Relaxed structures: GaN

In GaN, every N atom was replaced by P, As or Sb. Each began in the structure of GaN, and the atoms and the lattice relaxed within its symmetry.

GaP (P63mc), relaxed in LDA (VASP):
{"group": "P6_3mc", "cell": {"a": 3.802, "c": 6.272}, "sites": [["Ga", "2b", "1/3", "2/3", 0.0006], ["P", "2b", "1/3", "2/3", 0.3744]]}

GaAs (P63mc), relaxed in LDA (VASP):
{"group": "P6_3mc", "cell": {"a": 3.955, "c": 6.523}, "sites": [["As", "2b", "1/3", "2/3", 0.3744], ["Ga", "2b", "1/3", "2/3", 0.0006]]}
